Relaxed structures: CaSi

In CaSi, every Si atom was replaced by Ga or Sn. Each began in the structure of CaSi, and the atoms and the lattice relaxed within its symmetry.

CaSi (Cmcm), relaxed in PBE (VASP):
{"group": "Cmcm", "cell": {"a": 4.538, "b": 10.762, "c": 3.899}, "sites": [["Ca", "4c", 0, 0.1394, 0.75], ["Si", "4c", 0, 0.431, 0.75]]}

CaSi (Cmcm), relaxed in WC (SIESTA):
{"group": "Cmcm", "cell": {"a": 4.478, "b": 10.66, "c": 3.873}, "sites": [["Ca", "4c", 0, 0.1396, 0.75], ["Si", "4c", 0, 0.43, 0.75]]}

CaGa (Cmcm), relaxed in PBE (VASP):
{"group": "Cmcm", "cell": {"a": 4.115, "b": 11.531, "c": 4.42}, "sites": [["Ca", "4c", 0, 0.1462, 0.25], ["Ga", "4c", 0, 0.4322, 0.25]]}

CaSn (Cmcm), relaxed in PBE (VASP):
{"group": "Cmcm", "cell": {"a": 4.82, "b": 11.617, "c": 4.395}, "sites": [["Ca", "4c", 0, 0.1338, 0.75], ["Sn", "4c", 0, 0.4147, 0.75]]}

CaSn (Cmcm), relaxed in WC (SIESTA):
{"group": "Cmcm", "cell": {"a": 4.748, "b": 11.486, "c": 4.336}, "sites": [["Ca", "4c", 0, 0.1342, 0.75], ["Sn", "4c", 0, 0.4135, 0.75]]}

CaGa (Cmcm), held on the lattice of CaSi, relaxed in PBE (VASP):
{"group": "Cmcm", "cell": {"a": 4.538, "b": 10.762, "c": 3.9}, "sites": [["Ca", "4c", 0, 0.1428, 0.75], ["Ga", "4c", 0, 0.4273, 0.75]]}
